Trigonal Hf2Zr2CN2 from first principles

The starting structure is that of Hf4N3 (R3m), with 1/2 of the Hf replaced by Zr and 1/3 of the N replaced by C in one ordered arrangement.

We optimised the atoms and lattice with plane-wave PBEsol in VASP, keeping the symmetry. For comparison we relaxed it with the machine-learned potential SevenNet-l3i5.

Computing times, on virtual CPUs of a shared server
Method | k-points | One run
PBEsol (VASP) | 13×13×13 | 4.7 min on 2 CPUs
rSCAN (VASP) | 13×13×13 | 3.1 min on 6 CPUs
SevenNet-l3i5 | n/a | under 1 s on 1 CPU
One run is the wall time to compute the 7-atom cell from scratch, at fixed geometry with those k-points, plus any analysis of its bands, orbitals and charges, which differs between methods.

The density of states is a broadened average over interpolated bands, and can be 20% or more from the value at the Fermi level itself. The formation energy's elemental references include diamond-cubic C.

data_Hf2Zr2CN2
_symmetry_space_group_name_H-M 'R3m'
_symmetry_Int_Tables_number 160
_cell_length_a 3.216
_cell_length_b 3.216
_cell_length_c 31.737
_cell_angle_alpha 90
_cell_angle_beta 90
_cell_angle_gamma 120
loop_
_atom_site_label
_atom_site_fract_x
_atom_site_fract_y
_atom_site_fract_z
C1 0 0 0.0014
N1 0 0 0.4994
N2 0 0 0.9149
Zr1 0 0 0.3736
Zr2 0 0 0.2069
Hf1 0 0 0.6251
Hf2 0 0 0.7937

At 0 K, SevenNet-l3i5 finds no imaginary vibration in a supercell of 28 atoms.

Method | Formation energy (eV/atom) | Volume per atom (Å³) | Bulk modulus (GPa) | Density of states at E_F (states/eV per atom)
PBEsol | −1.398 | 13.53 | n/a | 0.41
SevenNet-l3i5 | −1.277 | 14.10 | 205 | n/a

It has no band gap in PBEsol, and the states at the Fermi level are mainly Hf d and Zr d.